Relaxed structures: Fe4Co3Ni

Biaxial strain was applied to Fe4Co3Ni in the (010) plane. Positive strain is tensile. Indices refer to the conventional cell of the ordered crystal (Pmm2). The atoms and the rest of the lattice relaxed, so that the only stress is the imposed one.

Fe4Co3Ni (Pmm2), -2% biaxial strain in the (010) plane, spin-polarized, relaxed in PBEsol (VASP) (doubtful):
{"group": "Pmm2", "cell": {"a": 2.426, "b": 7.975, "c": 4.165}, "sites": [["Co", "1c", 0.5, 0, 0.8322], ["Co", "2g", 0, 0.2462, 0.6681], ["Fe", "1a", 0, 0, 0.3344], ["Fe", "1d", 0.5, 0.5, 0.8309], ["Fe", "2h", 0.5, 0.2463, 0.1672], ["Ni", "1b", 0, 0.5, 0.3316]]}

Fe4Co3Ni (Pmm2), -1% biaxial strain in the (010) plane, spin-polarized, relaxed in PBEsol (VASP):
{"group": "Pmm2", "cell": {"a": 2.45, "b": 8.269, "c": 4.207}, "sites": [["Co", "1c", 0.5, 0, 0.8347], ["Co", "2g", 0, 0.2458, 0.6706], ["Fe", "1a", 0, 0, 0.3333], ["Fe", "1d", 0.5, 0.5, 0.8221], ["Fe", "2h", 0.5, 0.2563, 0.1701], ["Ni", "1b", 0, 0.5, 0.3286]]}

Fe4Co3Ni (Pmm2), +1% biaxial strain in the (010) plane, spin-polarized, relaxed in PBEsol (VASP):
{"group": "Pmm2", "cell": {"a": 2.5, "b": 8.167, "c": 4.292}, "sites": [["Co", "1c", 0.5, 0, 0.84], ["Co", "2g", 0, 0.2459, 0.6699], ["Fe", "1a", 0, 0, 0.3378], ["Fe", "1d", 0.5, 0.5, 0.8174], ["Fe", "2h", 0.5, 0.2565, 0.1696], ["Ni", "1b", 0, 0.5, 0.3259]]}

Fe4Co3Ni (Pmm2), +2% biaxial strain in the (010) plane, spin-polarized, relaxed in PBEsol (VASP):
{"group": "Pmm2", "cell": {"a": 2.525, "b": 8.109, "c": 4.335}, "sites": [["Co", "1c", 0.5, 0, 0.8426], ["Co", "2g", 0, 0.2461, 0.6693], ["Fe", "1a", 0, 0, 0.34], ["Fe", "1d", 0.5, 0.5, 0.8154], ["Fe", "2h", 0.5, 0.2564, 0.1692], ["Ni", "1b", 0, 0.5, 0.3248]]}

Fe4Co3Ni (Pmm2), +2% biaxial strain in the (010) plane, other dimensions held, spin-polarized, relaxed in PBEsol (VASP):
{"group": "Pmm2", "cell": {"a": 2.525, "b": 8.222, "c": 4.335}, "sites": [["Co", "1c", 0.5, 0, 0.8435], ["Co", "2g", 0, 0.2458, 0.6696], ["Fe", "1a", 0, 0, 0.3408], ["Fe", "1d", 0.5, 0.5, 0.8139], ["Fe", "2h", 0.5, 0.2568, 0.1695], ["Ni", "1b", 0, 0.5, 0.3234]]}
